Relaxed structures from a DFT study of La on Ti's site in TiO2 (I41/amd)

They can include metastable forms and reference structures, such as a clean host or a free molecule. Learned potentials proposed many of the starting structures, and made any amorphous part.

A periodic cell (LaO48Ti23, charge -1), relaxed in r2SCAN:
72
Lattice="0 0 9.58 -7.5551 7.5551 0 -9.4438 -1.8888 4.79" pbc="T T T"
Ti -7.534 6.514 1.149
Ti -3.811 2.846 1.283
O -9.442 6.532 1.599
O -5.675 2.862 1.652
O -7.534 6.698 3.141
O -7.583 2.858 3.193
O -11.339 6.674 3.205
O -3.861 2.748 3.315
Ti -9.468 2.807 3.47
Ti -5.658 -0.939 3.603
O -9.44 0.906 3.623
Ti -5.673 2.814 3.649
Ti -9.429 6.615 3.553
O -9.395 4.801 3.886
O -1.899 0.973 4
O -13.211 4.725 4.012
O -5.712 4.724 3.995
O -5.781 0.921 4.062
O -9.621 -1.207 5.327
O -9.59 2.994 5.361
O -9.476 6.62 5.549
O -5.684 -0.941 5.609
O -13.3 2.847 5.591
O -5.589 2.831 5.603
Ti -9.458 4.753 5.911
La -9.384 0.865 6.002
Ti -1.889 0.938 5.959
Ti -13.218 4.716 5.992
Ti -5.663 4.695 5.989
Ti -5.585 0.923 6.054
O -7.569 4.671 6.349
O -3.749 0.964 6.433
O -15.115 4.742 6.38
O -11.346 4.776 6.394
O -11.506 1.151 6.636
O -7.313 1.124 6.659
O -1.858 0.83 7.915
O -9.456 4.6 7.932
O -5.655 4.611 7.955
O -13.225 4.718 7.973
O -5.535 0.861 8.136
Ti -7.574 4.663 8.326
O -9.418 0.942 8.372
Ti -3.73 0.961 8.443
Ti -15.114 4.708 8.384
Ti -11.326 4.739 8.38
Ti -11.324 0.974 8.529
Ti -7.493 0.943 8.553
O -7.471 6.471 8.634
O -7.482 -0.967 8.816
O -3.658 2.841 8.847
O -11.415 2.87 8.835
O -11.237 6.599 8.824
O -7.452 2.799 8.857
O -7.57 4.686 10.34
O -3.712 0.96 10.426
O -15.097 4.692 10.37
O -11.368 4.744 10.384
O -7.486 0.923 10.508
O -11.395 0.96 10.483
Ti -7.504 -0.993 10.781
Ti -7.547 2.83 10.816
Ti -11.371 2.88 10.79
Ti -11.307 6.612 10.793
O -9.424 -1.009 11.057
O -9.457 2.885 11.088
O -5.635 -0.951 11.193
O -13.241 2.882 11.19
O -7.534 -1.033 12.743
O -11.366 2.896 12.746
Ti -9.445 -1.032 13.008
Ti -13.241 2.826 13.19

A periodic cell (LaO48Ti23, charge +1), relaxed in r2SCAN:
72
Lattice="0 0 9.58 -7.5551 7.5551 0 -9.4438 -1.8888 4.79" pbc="T T T"
Ti -3.923 2.803 1.221
Ti -7.404 6.589 1.212
O -9.358 6.862 1.54
O -5.733 2.849 1.637
O -7.602 2.913 3.096
O -11.305 6.725 3.114
O -7.495 6.75 3.175
O -3.961 2.929 3.371
Ti -9.434 3.051 3.428
Ti -9.394 6.744 3.517
Ti -5.599 -1.001 3.56
O -9.451 0.994 3.641
Ti -5.79 2.788 3.677
O -9.517 4.901 3.832
O -5.808 0.885 4.01
O -13.229 4.68 3.995
O -1.957 0.993 4.09
O -5.793 4.699 4.077
O -9.094 3.142 5.337
O -5.442 -1.045 5.536
O -8.521 -0.863 5.611
O -13.074 2.762 5.584
O -5.907 2.75 5.648
O -9.473 6.671 5.551
Ti -5.656 0.796 5.975
La -9.708 1.152 5.961
Ti -13.146 4.645 5.99
Ti -5.715 4.647 6.032
Ti -9.415 4.853 5.962
Ti -1.916 0.954 6.055
O -7.636 0.065 6.382
O -3.841 0.949 6.369
O -15.008 4.472 6.444
O -11.264 4.584 6.397
O -7.543 4.946 6.466
O -11.675 0.562 6.658
O -5.832 0.961 7.862
O -1.931 0.961 7.99
O -13.179 4.736 7.982
O -5.685 4.718 8.038
O -9.428 4.775 7.974
O -9.506 0.969 8.299
Ti -3.866 0.955 8.351
Ti -15.051 4.652 8.415
Ti -11.303 4.737 8.397
Ti -7.567 4.807 8.414
Ti -7.701 0.862 8.563
Ti -11.544 0.95 8.555
O -11.326 6.629 8.732
O -7.495 -1.007 8.845
O -11.38 2.849 8.809
O -3.824 2.818 8.797
O -7.574 2.876 8.772
O -7.558 6.781 8.908
O -4.01 0.93 10.297
O -7.546 0.927 10.417
O -15.029 4.661 10.402
O -11.293 4.767 10.368
O -7.571 4.782 10.397
O -11.421 0.966 10.495
Ti -7.571 2.845 10.705
Ti -11.254 6.663 10.736
Ti -7.425 -1.067 10.769
Ti -11.372 2.877 10.783
O -9.429 -0.972 11.116
O -9.465 2.919 11.06
O -5.604 -1.01 11.15
O -13.264 2.791 11.194
O -7.491 -1.013 12.697
O -11.343 2.879 12.75
Ti -9.357 -0.81 12.956
Ti -13.233 2.808 13.162

A periodic cell (LaO48Ti23, charge +1, atomic moments summing to 1.6 μB), relaxed in r2SCAN:
72
Lattice="0 0 9.58 -7.5551 7.5551 0 -9.4438 -1.8888 4.79" pbc="T T T"
Ti -7.522 6.507 1.15
Ti -3.88 2.862 1.253
O -9.416 6.641 1.558
O -5.736 2.859 1.667
O -7.524 6.744 3.11
O -7.653 2.681 3.21
O -11.296 6.666 3.187
O -3.929 2.922 3.327
Ti -9.512 3.089 3.459
Ti -9.395 6.746 3.53
Ti -5.618 -0.951 3.599
Ti -5.779 2.796 3.667
O -9.293 4.878 3.843
O -5.67 0.919 4.045
O -1.813 1.04 4.01
O -13.222 4.715 4.006
O -5.851 4.702 4.008
O -9.716 3.09 5.35
O -9.238 -1.174 5.354
O -9.48 6.681 5.519
O -5.699 -0.95 5.591
O -13.188 2.837 5.599
O -5.642 2.813 5.615
Ti -9.477 4.836 5.945
Ti -5.556 0.911 6.033
La -9.431 0.978 5.952
Ti -1.841 1.004 6.003
Ti -13.22 4.72 5.995
Ti -5.694 4.709 5.991
O -15.088 4.601 6.395
O -7.588 4.684 6.355
O -11.359 4.884 6.405
O -3.709 0.916 6.459
O -11.548 0.84 6.61
O -7.329 0.984 6.614
O -9.47 4.593 7.903
O -1.79 1.075 7.996
O -5.696 4.626 7.979
O -13.221 4.703 8.001
O -5.509 0.886 8.122
Ti -7.601 4.586 8.329
O -9.442 0.943 8.438
Ti -15.113 4.662 8.372
Ti -11.331 4.782 8.371
Ti -7.324 0.867 8.502
Ti -11.56 1.017 8.498
Ti -3.663 0.977 8.461
O -7.658 6.457 8.629
O -7.549 -0.974 8.784
O -7.64 2.73 8.798
O -11.305 2.857 8.777
O -3.725 2.854 8.848
O -11.142 6.627 8.801
O -7.517 4.655 10.314
O -3.836 0.956 10.408
O -15.055 4.687 10.36
O -11.42 4.754 10.351
O -7.458 0.902 10.474
O -11.437 0.988 10.47
Ti -7.504 -0.999 10.783
Ti -7.604 2.772 10.794
Ti -11.392 2.883 10.777
Ti -11.312 6.618 10.782
O -9.407 -1.08 11.084
O -9.484 2.988 11.084
O -5.632 -0.975 11.199
O -13.266 2.862 11.197
O -7.515 -0.969 12.742
O -11.371 2.867 12.729
Ti -9.378 -1.19 13.043
O -9.446 0.956 13.114
Ti -13.267 2.831 13.179

A periodic cell (LaO48Ti23, charge +3), relaxed in r2SCAN:
72
Lattice="0 0 9.58 -7.5551 7.5551 0 -9.4438 -1.8888 4.79" pbc="T T T"
Ti -3.844 2.813 1.245
Ti -7.548 6.316 1.282
O -9.34 7.066 1.457
O -5.721 2.826 1.671
O -9.382 5.005 2.9
O -7.665 2.622 3.168
O -11.299 6.726 3.153
O -7.519 6.656 3.22
O -3.913 2.805 3.321
Ti -9.438 3.324 3.254
Ti -9.424 6.84 3.406
Ti -5.609 -0.994 3.606
Ti -5.793 2.735 3.648
O -9.444 0.704 4.011
O -5.735 0.871 4.045
O -1.871 1.028 4.014
O -5.82 4.622 4.044
O -13.115 4.681 4.019
O -9.391 -0.161 5.054
O -9.354 3.705 5.093
O -9.5 6.664 5.399
O -5.63 -1.004 5.601
O -13.223 2.811 5.612
O -5.83 2.759 5.653
Ti -1.936 0.999 6.005
Ti -13.215 4.688 6.013
Ti -5.682 0.856 6.059
Ti -5.666 4.624 6.054
Ti -9.442 5.094 6.247
O -3.787 0.909 6.399
La -9.47 1.891 6.362
O -15.136 4.734 6.386
O -11.322 4.754 6.484
O -7.521 0.732 6.551
O -11.479 0.881 6.562
O -7.535 4.852 6.552
O -1.855 0.846 7.941
O -5.629 0.944 8.041
O -13.235 4.578 8
O -5.625 4.622 8.063
O -9.429 4.669 8.102
O -9.432 0.876 8.403
Ti -3.805 0.962 8.401
Ti -15.103 4.576 8.408
Ti -7.572 0.708 8.481
Ti -11.535 0.941 8.477
Ti -7.479 4.583 8.459
Ti -11.384 4.726 8.451
O -7.433 -1.101 8.823
O -7.549 2.727 8.767
O -11.304 2.815 8.763
O -3.648 2.817 8.839
O -11.298 6.605 8.789
O -7.504 6.552 8.951
O -3.945 0.947 10.369
O -15.05 4.599 10.388
O -11.311 4.723 10.4
O -7.432 0.784 10.454
O -11.465 0.937 10.467
O -7.557 4.579 10.454
Ti -7.546 2.589 10.744
Ti -11.286 6.647 10.741
Ti -7.429 -1.121 10.797
Ti -11.355 2.822 10.751
O -9.454 2.711 10.976
O -9.419 -1.091 11.062
O -5.6 -1.062 11.197
O -13.237 2.783 11.211
O -11.27 2.813 12.738
O -7.517 -1.079 12.754
Ti -9.414 -1.241 12.911
Ti -13.172 2.801 13.197

A periodic cell (LaO48Ti23, charge +3, atomic moments summing to 1.7 μB), relaxed in r2SCAN:
72
Lattice="0 0 9.58 -7.5551 7.5551 0 -9.4438 -1.8888 4.79" pbc="T T T"
Ti -3.98 2.793 1.175
Ti -7.513 6.451 1.232
O -9.396 6.851 1.548
O -5.74 2.867 1.632
O -2.295 2.29 1.916
O -7.588 2.842 3.087
O -11.317 6.701 3.121
O -7.526 6.695 3.186
O -3.916 2.939 3.353
Ti -9.415 3.063 3.409
Ti -9.425 6.732 3.525
Ti -5.615 -0.997 3.577
Ti -5.792 2.797 3.679
O -9.427 0.94 3.774
O -9.518 4.863 3.838
O -5.745 0.901 3.998
O -13.191 4.676 4.01
O -5.762 4.696 4.046
O -1.93 0.967 4.117
O -8.972 3.136 5.348
O -5.519 -1.014 5.574
O -13.063 2.746 5.603
O -5.875 2.784 5.638
O -9.497 6.648 5.563
O -8.358 -0.6 5.677
Ti -5.551 0.869 5.96
La -9.981 1.352 5.963
Ti -13.164 4.666 5.988
Ti -5.689 4.68 6.021
Ti -9.407 4.866 5.998
Ti -1.891 0.93 6.064
O -7.681 0.381 6.232
O -3.797 0.976 6.369
O -11.252 4.529 6.381
O -15.064 4.626 6.388
O -7.518 4.978 6.48
O -5.821 0.947 7.838
O -1.921 0.922 8
O -13.185 4.68 7.96
O -5.665 4.71 8.044
O -9.417 4.774 7.971
O -9.507 0.917 8.194
Ti -3.862 0.92 8.366
Ti -15.072 4.674 8.38
Ti -11.31 4.718 8.388
Ti -7.538 4.782 8.395
Ti -7.698 0.887 8.547
Ti -11.519 0.927 8.634
O -11.333 6.602 8.724
O -7.487 -0.986 8.785
O -11.327 2.821 8.803
O -3.791 2.804 8.801
O -7.572 2.865 8.759
O -7.517 6.802 8.975
O -4.08 0.907 10.278
O -7.564 0.914 10.396
O -15.036 4.676 10.36
O -11.301 4.748 10.363
O -7.614 4.72 10.405
O -11.411 0.958 10.521
Ti -7.582 2.791 10.715
Ti -11.296 6.641 10.736
Ti -7.431 -1.069 10.758
Ti -11.372 2.886 10.797
O -9.425 -0.967 11.112
O -9.464 2.899 11.073
O -5.623 -1.028 11.163
O -13.247 2.817 11.202
O -7.5 -1.024 12.703
O -11.313 2.823 12.783
Ti -9.38 -0.835 12.948
Ti -13.22 2.81 13.169

A periodic cell (LaO48Ti23, atomic moments summing to 0.8 μB), relaxed in r2SCAN:
72
Lattice="0 0 9.58 -7.5551 7.5551 0 -9.4438 -1.8888 4.79" pbc="T T T"
Ti -7.526 6.516 1.172
Ti -3.851 2.858 1.289
O -9.423 6.627 1.591
O -5.713 2.867 1.679
O -7.526 6.749 3.14
O -7.635 2.706 3.224
O -11.319 6.653 3.206
O -3.878 2.822 3.323
Ti -9.484 3.074 3.431
Ti -5.64 -0.946 3.617
Ti -9.414 6.725 3.558
Ti -5.69 2.789 3.668
O -9.319 4.876 3.861
O -1.928 1.006 4.034
O -13.211 4.72 4.016
O -5.791 4.7 4.014
O -5.714 0.912 4.07
O -9.347 -1.195 5.327
O -9.689 3.064 5.327
O -5.692 -0.952 5.61
O -13.24 2.845 5.607
O -5.603 2.807 5.633
O -9.455 6.644 5.555
La -9.413 0.94 5.876
Ti -9.467 4.791 5.947
Ti -1.868 0.985 5.996
Ti -13.217 4.721 6.008
Ti -5.679 4.69 5.998
Ti -5.565 0.912 6.078
O -7.577 4.63 6.361
O -15.096 4.652 6.406
O -11.348 4.844 6.415
O -3.718 0.897 6.466
O -11.511 1.008 6.605
O -7.341 0.999 6.627
O -9.461 4.558 7.929
O -1.805 1.058 7.989
O -13.218 4.707 7.998
O -5.672 4.651 7.976
O -5.538 0.895 8.129
O -9.43 0.93 8.286
Ti -7.579 4.586 8.333
Ti -15.106 4.677 8.392
Ti -11.326 4.762 8.387
Ti -7.534 0.889 8.511
Ti -11.34 0.999 8.489
Ti -3.737 0.975 8.466
O -7.617 6.433 8.616
O -7.461 -0.989 8.824
O -7.475 2.761 8.849
O -11.4 2.872 8.818
O -11.169 6.622 8.821
O -3.717 2.857 8.861
O -7.537 4.676 10.339
O -3.785 0.964 10.437
O -15.08 4.673 10.383
O -11.387 4.76 10.381
O -7.527 0.904 10.488
O -11.368 0.978 10.471
Ti -7.491 -0.999 10.777
Ti -7.567 2.791 10.803
Ti -11.393 2.88 10.772
Ti -11.306 6.623 10.797
O -9.416 -1.093 11.058
O -9.467 2.986 11.068
O -5.635 -0.961 11.205
O -13.249 2.859 11.2
O -11.357 2.857 12.739
O -7.536 -0.978 12.755
Ti -9.412 -1.21 12.999
O -9.439 0.943 13.01
Ti -13.249 2.825 13.197

A periodic cell (LaO48Ti23, charge +2, atomic moments summing to 0.9 μB), relaxed in r2SCAN:
72
Lattice="0 0 9.58 -7.5551 7.5551 0 -9.4438 -1.8888 4.79" pbc="T T T"
Ti -3.939 2.799 1.202
Ti -7.469 6.522 1.227
O -9.383 6.85 1.55
O -5.734 2.853 1.621
O -7.593 2.897 3.081
O -11.313 6.714 3.122
O -7.515 6.703 3.187
O -3.947 2.938 3.346
Ti -9.423 3.066 3.406
Ti -9.41 6.742 3.525
Ti -5.603 -0.992 3.571
O -9.436 0.997 3.709
Ti -5.788 2.802 3.662
O -9.541 4.891 3.847
O -5.767 0.903 3.994
O -13.206 4.684 4.001
O -1.943 0.983 4.105
O -5.777 4.705 4.064
O -9.003 3.167 5.335
O -5.515 -1.021 5.566
O -13.071 2.758 5.592
O -5.894 2.773 5.635
O -9.468 6.676 5.567
O -8.596 -0.778 5.675
Ti -5.588 0.855 5.955
La -9.851 1.322 5.964
Ti -13.156 4.655 5.985
Ti -5.707 4.67 6.025
Ti -9.412 4.877 5.98
Ti -1.879 0.958 6.072
O -7.719 0.125 6.32
O -3.816 0.964 6.362
O -15.035 4.564 6.404
O -11.259 4.572 6.385
O -7.529 4.973 6.475
O -11.684 0.486 6.652
O -5.841 0.946 7.827
O -1.927 0.961 8.006
O -13.186 4.708 7.97
O -5.676 4.724 8.042
O -9.427 4.773 7.971
O -9.509 0.947 8.249
Ti -3.858 0.941 8.358
Ti -15.061 4.659 8.402
Ti -11.309 4.726 8.39
Ti -7.554 4.797 8.404
Ti -7.701 0.857 8.539
Ti -11.559 0.934 8.58
O -11.332 6.618 8.726
O -7.504 -1.005 8.827
O -11.357 2.834 8.8
O -3.827 2.814 8.796
O -7.574 2.87 8.758
O -7.552 6.784 8.938
O -4.042 0.916 10.285
O -7.553 0.917 10.399
O -15.035 4.675 10.388
O -11.306 4.758 10.363
O -7.585 4.755 10.402
O -11.414 0.963 10.497
Ti -7.572 2.813 10.694
Ti -11.281 6.653 10.739
Ti -7.438 -1.061 10.774
Ti -11.377 2.882 10.783
O -9.42 -0.958 11.148
O -9.463 2.911 11.061
O -5.62 -1.012 11.163
O -13.257 2.803 11.196
O -7.493 -1.006 12.722
O -11.331 2.856 12.757
Ti -9.352 -0.809 13.001
Ti -13.226 2.811 13.164

A periodic cell (LaO48Ti23, charge +2, atomic moments summing to 0.9 μB), relaxed in r2SCAN:
72
Lattice="0 0 9.58 -7.5551 7.5551 0 -9.4438 -1.8888 4.79" pbc="T T T"
Ti -3.83 2.816 1.25
Ti -7.548 6.319 1.284
O -9.348 7.058 1.454
O -5.706 2.824 1.663
O -9.331 5.013 2.918
O -11.306 6.716 3.148
O -7.66 2.628 3.162
Ti -9.428 3.344 3.246
O -7.509 6.748 3.193
O -3.91 2.836 3.316
Ti -9.425 6.838 3.403
Ti -5.612 -0.978 3.613
Ti -5.786 2.748 3.642
O -9.47 0.663 4.015
O -5.742 0.882 4.049
O -1.939 1.021 4.031
O -5.839 4.644 4.044
O -13.121 4.689 4.022
O -9.486 -0.226 5.038
O -9.355 3.701 5.094
O -9.491 6.645 5.396
O -5.621 -0.999 5.602
O -13.199 2.811 5.612
O -5.831 2.77 5.648
Ti -1.959 0.988 5.999
Ti -5.661 4.635 6.044
Ti -13.211 4.695 6.01
Ti -5.703 0.868 6.067
La -9.472 1.834 6.326
Ti -9.44 5.086 6.254
O -3.794 0.911 6.404
O -15.127 4.719 6.377
O -11.314 4.745 6.491
O -7.518 0.729 6.553
O -11.474 0.865 6.574
O -7.531 4.848 6.56
O -1.855 0.803 7.929
O -5.622 0.948 8.043
O -13.238 4.591 7.994
O -5.615 4.624 8.062
O -9.428 4.654 8.107
O -9.433 0.87 8.397
Ti -3.811 0.96 8.404
Ti -15.111 4.602 8.403
Ti -7.597 0.717 8.472
Ti -11.517 0.939 8.482
Ti -7.465 4.57 8.464
Ti -11.391 4.72 8.458
O -7.393 -1.088 8.836
O -7.523 2.73 8.779
O -11.331 2.821 8.783
O -3.628 2.82 8.834
O -11.313 6.6 8.793
O -7.493 6.537 8.946
O -3.94 0.948 10.373
O -15.047 4.606 10.388
O -11.303 4.726 10.409
O -7.451 0.79 10.455
O -11.446 0.933 10.476
O -7.551 4.581 10.464
Ti -11.29 6.652 10.747
Ti -7.422 -1.108 10.787
Ti -7.54 2.593 10.762
Ti -11.352 2.826 10.76
O -9.423 -1.117 11.046
O -9.45 2.723 10.975
O -5.603 -1.053 11.203
O -13.232 2.788 11.213
O -11.265 2.824 12.739
O -7.529 -1.078 12.751
Ti -9.416 -1.271 12.884
Ti -13.158 2.806 13.199

A periodic cell (LaO48Ti23, charge +1, atomic moments summing to 1.6 μB), relaxed in r2SCAN:
72
Lattice="0 0 9.58 -7.5551 7.5551 0 -9.4438 -1.8888 4.79" pbc="T T T"
Ti -7.523 6.516 1.141
Ti -3.877 2.877 1.253
O -9.417 6.612 1.559
O -5.731 2.868 1.663
O -7.526 6.686 3.127
O -7.658 2.735 3.184
O -11.305 6.766 3.177
O -3.937 2.785 3.341
Ti -9.512 3.085 3.455
Ti -9.395 6.748 3.523
Ti -5.607 -0.936 3.602
Ti -5.792 2.793 3.653
O -9.433 4.896 3.838
O -1.766 1.062 3.985
O -13.218 4.728 3.983
O -5.777 4.701 4.003
O -5.759 0.925 4.064
O -9.499 3.073 5.349
O -9.387 -1.159 5.35
O -9.479 6.689 5.513
O -5.579 -0.953 5.577
O -5.699 2.809 5.627
O -13.31 2.86 5.585
Ti -9.475 4.84 5.936
Ti -5.562 0.922 6.044
La -9.435 0.958 5.992
Ti -1.837 1.008 5.985
Ti -13.22 4.732 5.982
Ti -5.693 4.704 5.986
O -15.098 4.71 6.391
O -7.58 4.746 6.353
O -11.345 4.765 6.388
O -3.71 0.914 6.451
O -7.323 0.774 6.634
O -11.555 1.1 6.629
O -9.47 4.657 7.913
O -1.787 1.066 7.97
O -5.69 4.575 7.97
O -13.219 4.724 7.98
O -5.504 1.038 8.13
Ti -7.595 4.618 8.319
Ti -3.66 1 8.447
Ti -15.105 4.68 8.374
Ti -11.331 4.779 8.373
Ti -7.326 0.886 8.529
Ti -11.568 1.024 8.522
O -9.434 0.954 8.463
O -7.571 6.457 8.637
O -7.527 -0.975 8.815
O -7.686 2.734 8.779
O -11.352 2.878 8.812
O -11.218 6.648 8.791
O -3.664 2.872 8.86
O -7.507 4.66 10.309
O -3.756 0.983 10.415
O -15.058 4.69 10.37
O -11.382 4.771 10.364
O -7.428 0.913 10.485
O -11.455 0.994 10.48
Ti -7.491 -1.003 10.781
Ti -7.611 2.788 10.779
Ti -11.397 2.908 10.781
Ti -11.309 6.647 10.774
O -9.402 -1.065 11.073
O -9.487 2.967 11.076
O -5.625 -0.979 11.189
O -13.263 2.881 11.194
O -7.521 -0.952 12.756
O -11.363 2.859 12.753
Ti -9.375 -1.157 13.033
O -9.444 0.944 13.101
Ti -13.273 2.838 13.181

A periodic cell (LaO48Ti23, atomic moments summing to 0.9 μB), relaxed in r2SCAN:
72
Lattice="0 0 9.58 -7.5551 7.5551 0 -9.4438 -1.8888 4.79" pbc="T T T"
Ti -7.515 6.647 1.121
Ti -3.796 2.842 1.272
O -9.438 6.601 1.546
O -5.657 2.841 1.621
O -7.577 2.788 3.115
O -7.539 6.772 3.143
Ti -9.459 2.841 3.227
O -11.341 6.691 3.177
O -3.868 2.851 3.305
O -9.41 4.797 3.448
Ti -9.425 6.718 3.47
Ti -5.659 -0.954 3.616
O -9.487 0.972 3.624
Ti -5.696 2.793 3.638
O -1.952 0.97 4.032
O -13.206 4.702 4.013
O -5.793 4.705 4.026
O -5.733 0.917 4.051
O -9.518 3.413 5.112
O -9.492 -0.989 5.442
O -9.441 6.572 5.467
O -5.58 -0.977 5.586
O -13.197 2.831 5.603
O -5.764 2.788 5.624
La -9.355 1.288 5.95
Ti -1.886 0.959 6.006
Ti -13.227 4.718 5.999
Ti -5.724 4.686 6.005
Ti -5.601 0.905 6.062
Ti -9.47 4.907 6.192
O -3.748 0.897 6.434
O -15.104 4.73 6.384
O -7.579 4.716 6.46
O -11.355 4.777 6.473
O -7.354 0.664 6.621
O -11.46 0.885 6.59
O -1.871 0.834 7.958
O -13.263 4.669 8
O -5.651 4.656 8.009
O -5.568 1.02 8.096
O -9.466 4.67 8.063
O -9.423 0.946 8.32
Ti -3.755 0.963 8.445
Ti -15.146 4.687 8.403
Ti -11.411 4.739 8.44
Ti -7.514 4.703 8.442
Ti -11.325 0.933 8.478
Ti -7.512 0.856 8.52
O -7.515 6.559 8.73
O -11.406 2.838 8.79
O -7.498 2.791 8.79
O -3.643 2.841 8.849
O -11.341 6.607 8.814
O -7.45 -1.001 8.866
O -3.797 0.944 10.415
O -15.133 4.668 10.397
O -11.413 4.727 10.402
O -7.514 4.718 10.386
O -11.388 0.927 10.469
O -7.49 0.902 10.478
Ti -11.456 2.847 10.732
Ti -7.487 2.813 10.725
Ti -7.552 -1.005 10.826
Ti -11.371 6.625 10.79
O -9.46 2.876 10.954
O -9.443 -1.011 11.115
O -5.663 -0.991 11.207
O -13.288 2.792 11.163
O -11.378 2.867 12.672
O -7.547 -0.998 12.786
Ti -9.451 -0.921 13.128
Ti -13.221 2.815 13.19

A periodic cell (LaO48Ti23, charge +3, atomic moments summing to 1.7 μB), relaxed in r2SCAN:
72
Lattice="0 0 9.58 -7.5551 7.5551 0 -9.4438 -1.8888 4.79" pbc="T T T"
Ti -3.843 2.827 1.237
Ti -7.551 6.288 1.267
O -9.348 7.028 1.432
O -5.731 2.838 1.647
O -9.324 5.011 2.956
O -7.689 2.605 3.143
O -11.29 6.764 3.142
O -7.5 6.732 3.168
O -3.959 2.796 3.311
Ti -9.459 3.332 3.277
Ti -9.411 6.863 3.377
Ti -5.591 -0.986 3.603
Ti -5.849 2.749 3.627
O -5.745 0.881 4.042
O -1.759 1.068 3.998
O -5.845 4.634 4.032
O -13.153 4.684 4.003
O -9.451 0.652 4.161
O -9.385 3.622 5.128
O -9.519 -0.255 5.164
O -9.504 6.675 5.371
O -5.606 -1 5.588
O -13.239 2.81 5.594
O -5.856 2.764 5.633
Ti -5.664 0.867 6.021
Ti -1.917 1.006 5.987
Ti -5.686 4.63 6.03
Ti -13.228 4.688 5.99
Ti -9.469 5.086 6.205
O -3.767 0.893 6.397
O -15.133 4.701 6.362
La -9.413 1.861 6.464
O -11.335 4.751 6.467
O -7.553 4.858 6.527
O -7.477 0.689 6.587
O -11.477 0.934 6.604
O -1.827 0.831 7.928
O -5.555 1.009 8.043
O -13.242 4.587 7.986
O -5.652 4.543 8.053
O -9.445 4.703 8.066
Ti -3.702 0.968 8.405
Ti -15.117 4.586 8.386
Ti -7.504 4.571 8.428
Ti -11.397 4.73 8.435
Ti -7.331 0.72 8.485
Ti -11.633 0.97 8.503
O -9.422 0.839 8.598
O -7.698 2.679 8.712
O -7.42 -1.084 8.826
O -11.271 2.815 8.76
O -3.597 2.821 8.834
O -11.319 6.61 8.781
O -7.484 6.534 8.932
O -3.919 0.955 10.364
O -7.57 4.547 10.414
O -15.068 4.611 10.378
O -11.304 4.724 10.388
O -7.341 0.793 10.453
O -11.537 0.945 10.478
Ti -11.296 6.646 10.735
Ti -7.433 -1.118 10.794
Ti -7.583 2.583 10.764
Ti -11.371 2.836 10.765
O -9.478 2.697 10.993
O -9.404 -1.074 11.084
O -5.598 -1.085 11.2
O -13.265 2.818 11.2
O -11.297 2.849 12.724
O -7.513 -1.051 12.764
Ti -9.376 -1.234 12.937
Ti -13.186 2.804 13.182
